Relaxed structures: FeCl3

In a sheet of FeCl3, one Fe atom in 8 was replaced by Zr or Hf. All runs used one cell of 32 atoms, in which the atoms and the in-plane lattice relaxed.

A sheet of FeCl3, spin-polarized, relaxed in PBE (VASP):
32
Lattice="12.3882 0 0 -6.1941 10.7285 0 0 0 15.7376" pbc="T T F"
Cl 2.278 0 6.507
Cl 8.472 0 6.507
Cl -1.139 1.973 6.507
Cl 5.055 1.973 6.507
Cl 1.958 3.392 6.507
Cl 8.152 3.392 6.507
Cl -0.819 5.364 6.507
Cl 5.375 5.364 6.507
Cl -4.236 7.337 6.507
Cl 1.958 7.337 6.507
Cl -1.139 8.756 6.507
Cl 5.055 8.756 6.507
Fe 3.097 1.788 7.869
Fe 9.291 1.788 7.869
Fe 0 3.576 7.869
Fe 6.194 3.576 7.869
Fe 0 7.152 7.869
Fe 6.194 7.152 7.869
Fe -3.097 8.94 7.869
Fe 3.097 8.94 7.869
Cl 3.916 0 9.231
Cl 10.11 0 9.231
Cl 1.139 1.973 9.231
Cl 7.333 1.973 9.231
Cl -1.958 3.392 9.231
Cl 4.236 3.392 9.231
Cl 0.819 5.364 9.231
Cl 7.013 5.364 9.231
Cl -1.958 7.337 9.231
Cl 4.236 7.337 9.231
Cl -5.055 8.756 9.231
Cl 1.139 8.756 9.231

Zr substituting for Fe in a sheet of FeCl3, 1 in 8, spin-polarized, relaxed in PBE (VASP):
32
Lattice="12.4823 0 0 -6.2412 10.81 0 0 0 15.7376" pbc="T T F"
Cl 5.139 2.028 6.44
Cl 1.915 3.436 6.44
Cl -3.933 10.75 6.44
Cl 11.328 1.982 6.542
Cl 8.261 3.442 6.486
Cl -0.87 5.433 6.486
Cl 5.414 5.414 6.542
Cl 8.212 7.34 6.486
Cl 1.989 7.389 6.503
Cl -1.139 8.819 6.542
Cl 5.089 8.838 6.503
Cl 2.284 10.799 6.503
Fe 9.362 1.719 7.869
Zr 3.121 1.802 7.869
Fe -0.182 3.708 7.869
Fe 6.423 3.708 7.869
Fe 0.072 7.248 7.869
Fe 6.17 7.248 7.869
Fe -3.121 8.798 7.869
Fe 3.121 9.008 7.869
Cl 7.396 1.982 9.196
Cl 0.827 5.414 9.196
Cl 4.253 7.389 9.235
Cl 1.152 8.838 9.235
Cl 7.38 8.819 9.196
Cl 3.957 10.799 9.235
Cl 1.102 2.028 9.297
Cl 4.326 3.436 9.297
Cl 10.463 3.442 9.251
Cl 7.111 5.433 9.251
Cl -1.971 7.34 9.251
Cl -2.308 10.75 9.297

Hf substituting for Fe in a sheet of FeCl3, 1 in 8, spin-polarized, relaxed in PBE (VASP):
32
Lattice="12.4652 0 0 -6.2326 10.7951 0 0 0 15.7376" pbc="T T F"
Cl 5.119 2.004 6.453
Cl 11.316 1.979 6.538
Cl 1.938 3.431 6.453
Cl 8.244 3.434 6.485
Cl -0.863 5.422 6.485
Cl 5.405 5.403 6.538
Cl 8.201 7.337 6.485
Cl 1.986 7.377 6.502
Cl -1.14 8.81 6.538
Cl 5.084 8.826 6.502
Cl -3.941 10.758 6.453
Cl 2.279 10.785 6.502
Fe 9.349 1.72 7.869
Hf 3.116 1.799 7.869
Fe -0.172 3.698 7.869
Fe 6.405 3.698 7.869
Fe 0.068 7.236 7.869
Fe 6.164 7.236 7.869
Fe -3.116 8.797 7.869
Fe 3.116 8.996 7.869
Cl 7.382 1.979 9.199
Cl 0.827 5.403 9.199
Cl 4.247 7.377 9.235
Cl 1.149 8.826 9.235
Cl 7.372 8.81 9.199
Cl 3.953 10.785 9.235
Cl 1.114 2.004 9.284
Cl 4.295 3.431 9.284
Cl 10.454 3.434 9.253
Cl 7.096 5.422 9.253
Cl -1.968 7.337 9.253
Cl -2.292 10.758 9.284
